Crystal record: DyNi4P12 (Im-3)

The starting structure is that of CeFe4P12 (Im-3), with Ce replaced by Dy, and Fe replaced by Ni.

Method
VASP relaxed the atoms and the lattice in PBE, with PBE PAW potentials (P, Ni_pv, Dy_3), a 520 eV cutoff, Gaussian smearing of 0.1 eV and 5×5×5 k-points along the computed cell's own vectors. The spins are collinear and spin–orbit coupling is left out, so no moment has an orbital part. An atom's moment is the part within a sphere round it, so the atoms' moments needn't add up to the cell's.

Computing times, on virtual CPUs of a shared Intel Xeon server
Method | k-points | Work | Runs | Total CPU time
PBE (VASP) | 5×5×5 | 1 cell of 17 atoms, relaxed | 4 | 57 min
A total includes any relaxation, mostly from another method's geometry, and further runs for band edges, spin states, other properties or references, whose cells and meshes can differ.

The 4f electrons of Dy are frozen in the core, as in Dy³⁺, so no computed moment includes theirs. By Hund's rules the free ion has 10 μB, from spin and orbit together, and a crystal's field can lower that. The PBE formation energy is against the pure elements, each relaxed by the same method, and has no fitted corrections. In a test on known compounds, such values lay typically 0.05 eV per atom from measured enthalpies, and over 0.18 in one case of ten. It doesn't show whether the crystal is stable against other compounds.

Structure
The crystal is cubic (Im-3). Its 17-atom cell in fractional coordinates:
a, b, c = 6.843, 6.843, 6.843 Å; α, β, γ = 109.47°, 109.47°, 109.47°
P 0.1419 0.7855 0.6436
P 0.1419 0.4982 0.3564
P 0.8581 0.5018 0.6436
P 0.3564 0.1419 0.4982
P 0.7855 0.6436 0.1419
P 0.8581 0.2145 0.3564
P 0.6436 0.1419 0.7855
P 0.5018 0.6436 0.8581
P 0.6436 0.8581 0.5018
P 0.4982 0.3564 0.1419
P 0.3564 0.8581 0.2145
P 0.2145 0.3564 0.8581
Ni 0.5 0 0
Ni 0.5 0.5 0.5
Ni 0 0.5 0
Ni 0 0 0.5
Dy 0 0 0

Spin moments in μB, without the 4f electrons of Dy, in the same order of atoms:
PBE: 0.00 0.00 0.00 0.00 0.00 0.00 0.00 0.00 0.00 0.00 0.00 0.00 0.00 0.00 0.00 0.00 0.00

Results
Net spin moment of the 17-atom cell, without the 4f electrons of Dy: PBE gives 0.00 μB
Formation energy: PBE gives −0.371 eV/atom
Volume: PBE gives 14.51 Å³ per atom

In PBE the state given has no atom with a moment of 0.1 μB or more, and no gap or one of under 0.1 eV. Its spins started with sizes of 1.5 μB on Ni. The crystal was first relaxed from a start with parallel spins, and two other patterns of signs were then tried at that geometry. Both ended with much the same moments as the first. An order that wasn't tried may lie lower. The relaxation kept the symmetry of the atoms and their starting spins. Any distortions of under 0.02 Å were then averaged out.